Relaxed structures: CaScAuSe3

In CaScAuSe3, one Ca atom in 4 was replaced by K, Ag or In. All runs used one cell of 24 atoms, in which the atoms and the lattice relaxed.

CaScAuSe3 (P21/m), relaxed in r2SCAN:
{"group": "P2_1/m", "cell": {"a": 7.782, "b": 3.937, "c": 9.24, "beta": 105.08}, "sites": [["Au", "2e", 0.1226, 0.75, 0.5671], ["Ca", "2e", 0.2193, 0.75, 0.2588], ["Sc", "2e", 0.3205, 0.25, 0.828], ["Se", "2e", 0.0821, 0.75, 0.8463], ["Se", "2e", 0.3245, 0.25, 0.53], ["Se", "2e", 0.4254, 0.25, 0.1344]]}

CaScAuSe3 (P21/m), relaxed in PBEsol:
{"group": "P2_1/m", "cell": {"a": 7.58, "b": 3.878, "c": 9.182, "beta": 104.53}, "sites": [["Au", "2e", 0.1212, 0.75, 0.5778], ["Ca", "2e", 0.2199, 0.75, 0.2656], ["Sc", "2e", 0.3207, 0.25, 0.8278], ["Se", "2e", 0.0784, 0.75, 0.8515], ["Se", "2e", 0.3286, 0.25, 0.5299], ["Se", "2e", 0.4223, 0.25, 0.1336]]}

CaScAuSe3 (P21/m), relaxed in r2SCAN+SOC:
{"group": "P2_1/m", "cell": {"a": 7.796, "b": 3.929, "c": 9.219, "beta": 104.95}, "sites": [["Au", "2e", 0.122, 0.75, 0.5646], ["Ca", "2e", 0.2171, 0.75, 0.2568], ["Sc", "2e", 0.321, 0.25, 0.8276], ["Se", "2e", 0.0832, 0.75, 0.846], ["Se", "2e", 0.3243, 0.25, 0.5299], ["Se", "2e", 0.4252, 0.25, 0.1347]]}

CaScAuSe3 (P21/m), relaxed in HSE06:
{"group": "P2_1/m", "cell": {"a": 7.647, "b": 3.943, "c": 9.417, "beta": 105.07}, "sites": [["Au", "2e", 0.1173, 0.75, 0.5898], ["Ca", "2e", 0.2297, 0.75, 0.2776], ["Sc", "2e", 0.3189, 0.25, 0.8323], ["Se", "2e", 0.0752, 0.75, 0.8509], ["Se", "2e", 0.3144, 0.25, 0.5343], ["Se", "2e", 0.4241, 0.25, 0.1334]]}

K substituting for Ca in CaScAuSe3 (P21/m), 1 in 4, relaxed in r2SCAN:
24
Lattice="0 -7.9374 0 8.1174 -3.9687 0.1387 -2.389 -3.9687 8.9296" pbc="T T T"
Se 3.234 -7.021 1.289
Se 3.234 -2.9 1.289
Se 6.917 -10.977 1.361
Se 6.917 -6.883 1.361
Sc 5.121 -8.93 1.453
Sc 5.043 -4.961 1.465
Ca 1.002 -8.93 1.848
K 1.065 -4.961 2.065
Se 4.526 -8.93 4.198
Se 4.49 -4.961 4.181
Au 6.012 -10.925 4.405
Au 6.012 -6.934 4.405
Au -0.352 -8.93 4.743
Se 1.163 -10.926 4.83
Se 1.163 -6.933 4.83
Au -0.409 -4.961 4.877
Ca 4.747 -10.913 7.292
Ca 4.747 -6.946 7.292
Sc 0.674 -10.907 7.52
Sc 0.674 -6.952 7.52
Se 2.606 -12.898 7.629
Se -1.193 -8.93 7.602
Se 2.569 -8.93 7.648
Se -1.222 -4.961 7.717

K substituting for Ca in CaScAuSe3 (P21/m), 1 in 4, relaxed in PBEsol:
24
Lattice="0 -7.8387 0 7.9732 -3.9193 0.0614 -2.4272 -3.9193 8.6732" pbc="T T T"
Se 3.155 -6.934 1.247
Se 3.155 -2.864 1.247
Se 6.803 -10.849 1.308
Se 6.803 -6.788 1.308
Sc 5.027 -8.818 1.47
Sc 4.932 -4.899 1.492
Ca 1.02 -8.818 1.874
K 1.041 -4.899 1.975
Au 5.934 -10.787 4.001
Au 5.934 -6.85 4.001
Se 4.368 -8.818 4.156
Se 4.327 -4.899 4.157
Se 1.218 -10.789 4.643
Se 1.218 -6.848 4.643
Au -0.334 -8.818 4.702
Au -0.38 -4.899 4.828
Ca 4.504 -10.775 6.804
Ca 4.504 -6.862 6.804
Sc 0.552 -10.776 7.25
Se -1.316 -8.818 7.326
Sc 0.552 -6.861 7.25
Se 2.458 -12.738 7.432
Se -1.349 -4.899 7.444
Se 2.423 -8.818 7.453

K substituting for Ca in CaScAuSe3 (P21/m), 1 in 4, relaxed in r2SCAN+SOC:
24
Lattice="0 -7.9129 0 8.1228 -3.9565 0.148 -2.3804 -3.9565 8.9285" pbc="T T T"
Se 3.236 -6.999 1.294
Se 3.236 -2.892 1.294
Se 6.924 -10.942 1.367
Se 6.924 -6.862 1.367
Sc 5.126 -8.902 1.456
Sc 5.048 -4.946 1.467
Ca 1.001 -8.902 1.861
K 1.064 -4.946 2.069
Se 4.534 -8.902 4.198
Se 4.5 -4.946 4.183
Au 6.022 -10.89 4.415
Au 6.022 -6.914 4.415
Au -0.357 -8.902 4.748
Se 1.165 -10.892 4.833
Se 1.165 -6.912 4.833
Au -0.411 -4.946 4.882
Ca 4.764 -10.879 7.296
Ca 4.764 -6.925 7.296
Sc 0.686 -10.875 7.522
Sc 0.686 -6.929 7.522
Se 2.62 -12.858 7.629
Se -1.182 -8.902 7.604
Se 2.583 -8.902 7.648
Se -1.211 -4.946 7.719

K substituting for Ca in CaScAuSe3 (P21/m), 1 in 4, relaxed in HSE06:
24
Lattice="0 -7.9857 0 8.1082 -3.9928 0.1169 -2.4105 -3.9928 8.9441" pbc="T T T"
Se 6.906 -11.048 1.334
Se 3.236 -7.068 1.278
Se 6.906 -6.919 1.334
Se 3.236 -2.914 1.278
Sc 5.118 -8.984 1.433
Sc 5.038 -4.991 1.451
Ca 1.001 -8.984 1.829
K 1.068 -4.991 2.07
Se 4.566 -8.984 4.185
Se 4.517 -4.991 4.165
Au 6.01 -10.998 4.363
Au 6.01 -6.97 4.363
Se 1.108 -10.994 4.848
Au -0.364 -8.984 4.782
Se 1.108 -6.974 4.848
Au -0.432 -4.991 4.903
Ca 4.711 -10.98 7.29
Ca 4.711 -6.987 7.29
Sc 0.641 -10.972 7.528
Sc 0.641 -6.995 7.528
Se 2.57 -12.977 7.633
Se -1.219 -8.984 7.62
Se 2.53 -8.984 7.655
Se -1.247 -4.991 7.727

Ag substituting for Ca in CaScAuSe3 (P21/m), 1 in 4, relaxed in r2SCAN:
24
Lattice="0 -7.8605 0 7.9902 -3.9303 0.1941 -2.2709 -3.9303 8.8064" pbc="T T T"
Se 6.795 -10.82 1.411
Se 3.049 -6.873 1.429
Se 6.795 -6.866 1.411
Se 3.049 -2.953 1.429
Sc 4.957 -8.843 1.625
Ag 0.86 -4.913 1.634
Sc 4.899 -4.913 1.635
Ca 0.937 -8.843 1.799
Au 6.111 -10.806 4.246
Au 6.111 -6.88 4.246
Se 4.526 -8.843 4.356
Au -0.09 -4.913 4.434
Se 4.512 -4.913 4.368
Au -0.166 -8.843 4.67
Se 1.368 -10.805 4.848
Se 1.368 -6.882 4.848
Ca 4.684 -10.807 7.052
Ca 4.684 -6.879 7.052
Sc 0.69 -10.805 7.508
Se -1.178 -8.843 7.53
Sc 0.69 -6.882 7.508
Se -1.18 -4.913 7.569
Se 2.582 -12.773 7.698
Se 2.58 -8.843 7.696

Ag substituting for Ca in CaScAuSe3 (P21/m), 1 in 4, relaxed in PBEsol:
24
Lattice="0 -7.7348 0 7.7058 -3.8674 0.0818 -2.3123 -3.8674 8.747" pbc="T T T"
Se 2.908 -6.76 1.282
Se 2.908 -2.908 1.282
Se 6.654 -10.648 1.373
Se 6.654 -6.756 1.373
Sc 4.811 -8.702 1.601
Sc 4.737 -4.834 1.593
Ag 0.941 -4.834 1.84
Ca 0.984 -8.702 2.164
Au 5.794 -10.638 3.924
Au 5.794 -6.765 3.924
Se 4.16 -8.702 4.246
Se 4.152 -4.834 4.24
Au -0.144 -4.834 4.491
Se 1.35 -10.585 4.714
Se 1.35 -6.819 4.714
Au -0.334 -8.702 5.011
Ca 4.348 -10.635 6.699
Ca 4.348 -6.768 6.699
Sc 0.549 -10.643 7.324
Sc 0.549 -6.76 7.324
Se -1.292 -4.834 7.362
Se -1.325 -8.702 7.495
Se 2.41 -12.569 7.638
Se 2.419 -8.702 7.634

Ag substituting for Ca in CaScAuSe3 (P21/m), 1 in 4, relaxed in r2SCAN+SOC:
24
Lattice="0 -7.8384 0 7.9929 -3.9192 0.2005 -2.2646 -3.9192 8.8085" pbc="T T T"
Se 6.798 -10.789 1.417
Se 3.049 -6.852 1.431
Se 6.798 -6.847 1.417
Se 3.049 -2.946 1.431
Sc 4.959 -8.818 1.628
Sc 4.905 -4.899 1.637
Ag 0.859 -4.899 1.655
Ca 0.936 -8.818 1.807
Au 6.117 -10.776 4.251
Au 6.117 -6.86 4.251
Se 4.532 -8.818 4.357
Au -0.095 -4.899 4.441
Se 4.517 -4.899 4.368
Au -0.168 -8.818 4.671
Se 1.368 -10.775 4.851
Se 1.368 -6.862 4.851
Ca 4.698 -10.777 7.056
Ca 4.698 -6.859 7.056
Sc 0.699 -10.774 7.512
Se -1.171 -8.818 7.535
Sc 0.699 -6.863 7.512
Se -1.174 -4.899 7.574
Se 2.591 -12.737 7.701
Se 2.59 -8.818 7.698

Ag substituting for Ca in CaScAuSe3 (P21/m), 1 in 4, relaxed in HSE06:
24
Lattice="0 -7.9069 0 7.9776 -3.9534 0.1675 -2.2966 -3.9534 8.8079" pbc="T T T"
Se 6.791 -10.889 1.395
Se 3.067 -6.921 1.4
Se 6.791 -6.901 1.395
Se 3.067 -2.963 1.4
Sc 4.972 -8.895 1.602
Ag 0.897 -4.942 1.594
Sc 4.904 -4.942 1.607
Ca 0.953 -8.895 1.824
Au 6.07 -10.867 4.212
Au 6.07 -6.923 4.212
Se 4.523 -8.895 4.324
Se 4.517 -4.942 4.338
Au -0.131 -4.942 4.471
Au -0.223 -8.895 4.725
Se 1.294 -10.862 4.822
Se 1.294 -6.928 4.822
Ca 4.649 -10.868 7.057
Ca 4.649 -6.922 7.057
Sc 0.664 -10.872 7.489
Se -1.199 -8.895 7.529
Sc 0.664 -6.919 7.489
Se -1.202 -4.942 7.586
Se 2.549 -12.849 7.678
Se 2.541 -8.895 7.678

In substituting for Ca in CaScAuSe3 (P21/m), 1 in 4, relaxed in r2SCAN:
24
Lattice="0 -7.8634 0 8.1034 -3.9317 0.236 -2.2594 -3.9317 8.7958" pbc="T T T"
Se 6.827 -10.838 1.388
Se 3.103 -6.891 1.421
Se 6.827 -6.855 1.388
Se 3.103 -2.938 1.421
Sc 4.998 -8.846 1.629
Sc 4.954 -4.915 1.63
In 0.881 -4.915 1.745
Ca 0.91 -8.846 1.788
Au 6.25 -10.812 4.352
Se 4.652 -8.846 4.364
Au 6.25 -6.88 4.352
Se 4.63 -4.915 4.388
Au -0.042 -4.915 4.483
Au -0.127 -8.846 4.68
Se 1.444 -10.787 4.865
Se 1.444 -6.906 4.865
Ca 4.774 -10.806 7.079
Ca 4.774 -6.887 7.079
Sc 0.751 -10.82 7.468
Sc 0.751 -6.873 7.468
Se -1.15 -8.846 7.583
Se -1.155 -4.915 7.569
Se 2.639 -12.778 7.685
Se 2.639 -8.846 7.694

In substituting for Ca in CaScAuSe3 (P21/m), 1 in 4, relaxed in PBEsol:
24
Lattice="0 -7.7693 0 7.9553 -3.8847 0.1142 -2.3448 -3.8847 8.6041" pbc="T T T"
Se 6.765 -10.709 1.311
Se 3.072 -6.805 1.297
Se 6.765 -6.772 1.311
Se 3.072 -2.906 1.297
Sc 4.948 -8.74 1.576
Sc 4.9 -4.856 1.573
In 0.952 -4.856 1.744
Ca 0.975 -8.74 1.876
Au 6.013 -10.676 4.059
Au 6.013 -6.805 4.059
Se 4.381 -8.74 4.222
Se 4.375 -4.856 4.236
Au -0.127 -4.856 4.429
Se 1.394 -10.635 4.627
Se 1.394 -6.846 4.627
Au -0.258 -8.74 4.728
Ca 4.537 -10.675 6.78
Ca 4.537 -6.806 6.78
Sc 0.607 -10.695 7.187
Sc 0.607 -6.786 7.187
Se -1.274 -8.74 7.396
Se -1.277 -4.856 7.376
Se 2.474 -12.625 7.466
Se 2.48 -8.74 7.474

In substituting for Ca in CaScAuSe3 (P21/m), 1 in 4, relaxed in r2SCAN+SOC:
24
Lattice="0 -7.8379 0 8.1055 -3.919 0.242 -2.2537 -3.919 8.8009" pbc="T T T"
Se 6.83 -10.802 1.391
Se 3.101 -6.868 1.427
Se 6.83 -6.833 1.391
Se 3.101 -2.929 1.427
Sc 4.999 -8.818 1.634
Sc 4.953 -4.899 1.634
Ca 0.904 -8.818 1.793
In 0.875 -4.899 1.753
Au 6.26 -10.778 4.358
Se 4.659 -8.818 4.369
Au 6.26 -6.857 4.358
Se 4.634 -4.899 4.391
Au -0.043 -4.899 4.482
Au -0.122 -8.818 4.676
Se 1.448 -10.753 4.874
Se 1.448 -6.882 4.874
Ca 4.786 -10.771 7.083
Ca 4.786 -6.864 7.083
Sc 0.756 -10.785 7.477
Sc 0.756 -6.85 7.477
Se -1.144 -8.818 7.591
Se -1.151 -4.899 7.579
Se 2.648 -12.737 7.694
Se 2.648 -8.818 7.701
